Tetragonal Sc4Ti4Si3Ge from first principles

This crystal was derived from ScTiSi (P4/nmm) by replacing 25% of the Si by Ge in an ordered pattern.

r2SCAN: meta-GGA DFT (our DFT code), gave the structure
PBEsol: plane-wave DFT (our DFT code), relaxed for itself
PET-OMat-S: machine-learned potential, relaxed for itself
LDA: all-electron DFT (FLEUR), at the r2SCAN geometry

Computing times, on virtual CPUs of a shared AMD EPYC server
Method | k-points | One run
r2SCAN (our DFT code) | 6×6×6 | 94 s on 1 CPU
PBEsol (our DFT code) | 6×6×6 | 64 s on 1 CPU
LDA (FLEUR) | 6×6×6 | not given
r2SCAN+SOC (our DFT code) | 6×6×6 | 2.2 min on 2 CPUs
PET-OMat-S | n/a | under 1 s on 1 CPU
One run is the wall time to compute the 12-atom cell from scratch, at fixed geometry with those k-points, plus any analysis of its bands, orbitals and charges, which differs between methods.

The density of states is a broadened average over interpolated bands, and can be 20% or more from the value at the Fermi level itself.

data_Sc4Ti4Si3Ge
_symmetry_space_group_name_H-M 'I4mm'
_symmetry_Int_Tables_number 107
_cell_length_a 5.498
_cell_length_b 5.498
_cell_length_c 14.462
_cell_angle_alpha 90
_cell_angle_beta 90
_cell_angle_gamma 90
loop_
_atom_site_label
_atom_site_fract_x
_atom_site_fract_y
_atom_site_fract_z
Ge1 0 0 0.1188
Si1 0 0 0.6218
Si2 0 0.5 0.3788
Sc1 0 0 0.9211
Sc2 0 0 0.4221
Sc3 0 0.5 0.0775
Ti1 0.2506 0.2506 0.2509

At 0 K, r2SCAN finds no imaginary vibration at the zone centre.

Property | Method and value
Formation energy (eV/atom) | r2SCAN gives −0.763, PBEsol gives −0.750, PET-OMat-S gives −0.695
Volume per atom (Å³) | r2SCAN gives 18.21, PBEsol gives 17.70, PET-OMat-S gives 18.29
Bulk modulus (GPa) | PBEsol gives 107, PET-OMat-S gives 96
Density of states within 0.4 eV of E_F (states/eV per atom) | r2SCAN gives 0.80, PBEsol gives 0.91, LDA gives 0.94

It has no band gap in r2SCAN, and the states at the Fermi level are mainly Ti d and Sc d.